Crystal record: Ti4PtCu3 (Pmm2)

Ti4PtCu3 was modelled from Ti4RuCu3 (Pmm2; itself made from TiCu by substitution) by replacing Ru by Pt.

Method
VASP relaxed the cell in r2SCAN, with PBE PAW potentials (Ti_sv, Cu, Pt), a 500 eV cutoff, Gaussian smearing of 0.1 eV. A copy was also relaxed with PBEsol (VASP) and the machine-learned potential PET-OMat-S.

Computing times, on virtual CPUs of a shared Intel Xeon server
Method | k-points | One run
r2SCAN (VASP) | 13×6×7 | not given
r2SCAN (GPAW) | 13×6×7 | 4.2 min on 8 CPUs
PBEsol (VASP) | 13×6×7 | not given
MGGAC (VASP) | 13×6×7 | not given
PET-OMat-S | n/a | under 1 s on 1 CPU
One run is the wall time to compute the 8-atom cell from scratch, at fixed geometry with those k-points, plus any analysis of its bands, orbitals and charges, which differs between methods.

The density of states is a broadened average over interpolated bands, and can be 20% or more from the value at the Fermi level itself.

Properties
Property | Method and value
Formation energy (eV/atom) | r2SCAN gives −0.350, PBEsol gives −0.331, PET-OMat-S gives −0.330
Volume per atom (Å³) | r2SCAN gives 14.59, PBEsol gives 14.24, PET-OMat-S gives 14.77
Bulk modulus (GPa) | PET-OMat-S gives 135
Density of states at E_F (states/eV per atom) | r2SCAN gives 0.58, PBEsol gives 0.60

It has no band gap in r2SCAN, and the states at the Fermi level are mainly Ti d.

Stability
At 0 K, PET-OMat-S finds no imaginary vibration in a supercell of 16 atoms.

Structure
data_Ti4PtCu3
_symmetry_space_group_name_H-M 'Pmm2'
_symmetry_Int_Tables_number 25
_cell_length_a 3.157
_cell_length_b 6.256
_cell_length_c 5.909
_cell_angle_alpha 90
_cell_angle_beta 90
_cell_angle_gamma 90
loop_
_atom_site_label
_atom_site_fract_x
_atom_site_fract_y
_atom_site_fract_z
Ti1 0 0.5 0.3486
Ti2 0.5 0.2498 0.6444
Ti3 0 0 0.3588
Cu1 0.5 0.2322 0.1171
Cu2 0 0 0.8864
Pt1 0 0.5 0.8831